Orthorhombic ZrGeO4 from first principles

ZrGeO4 was built from SnGeO4 (P2/m; itself made from SnO2 by substitution) by replacing Sn by Si, then replacing Si by Zr.

PBE: plane-wave DFT (Quantum ESPRESSO), gave the structure
G0W0@PBEsol: many-body GW (VASP), at the PBE geometry
MACE-MPA-0: machine-learned potential, relaxed for itself
HSE06@PBE: hybrid DFT (GPAW), at the PBE geometry

Computing times, on virtual CPUs of a shared server
Method | k-points | One run
PBE (Quantum ESPRESSO) | 6×10×6 | 3.3 min on 1 CPU
HSE06@PBE (GPAW) | 4×5×4 | not given
G0W0@PBEsol (VASP) | 3×4×3 | not given
MACE-MPA-0 | n/a | under 1 s on 1 CPU
One run is the wall time to compute the 6-atom cell from scratch, at fixed geometry with those k-points, plus any analysis of its bands, orbitals and charges, which differs between methods.

The G0W0@PBEsol gap is rough, as its k-mesh is coarse.

The crystal is orthorhombic (Cmmm). Its primitive cell in extended XYZ format, in Å:
6
Lattice="4.7133 0 -0.0537 0 3.0837 0 -0.0544 0 4.7133" pbc="T T T"
O 1.348 0 1.348
O 3.841 1.542 0.819
O 0.818 1.542 3.841
O 3.311 0 3.311
Ge 0 0 0
Zr 2.329 1.542 2.33

Zr has 6 O at 2.07 to 2.14 Å; Ge has 6 O at 1.91 to 1.97 Å.

Band gap (eV): PBE gives 1.31, G0W0@PBEsol gives 2.93, HSE06@PBE gives 3.09
Formation energy (eV/atom): PBE gives −2.386, MACE-MPA-0 gives −2.559
Volume per atom (Å³): PBE gives 11.42, MACE-MPA-0 gives 11.53
Bulk modulus (GPa): MACE-MPA-0 gives 196
Harmonic-mean electron mass (m_e): PBE gives 0.362
Harmonic-mean hole mass (m_e): PBE gives 1.81

In PBE the gap is direct; the valence edge is mainly O p; the conduction edge is mainly Zr d and Ge s. The force field rigid-ion Morse disagrees on the bulk modulus, giving 275 GPa.

A sample of this composition has been made, with a cell that fits I41/amd (Hirano et al., 2002).

At 0 K, MACE-MPA-0 finds it unstable, with imaginary vibration in a supercell of 48 atoms (down to 46i cm⁻¹).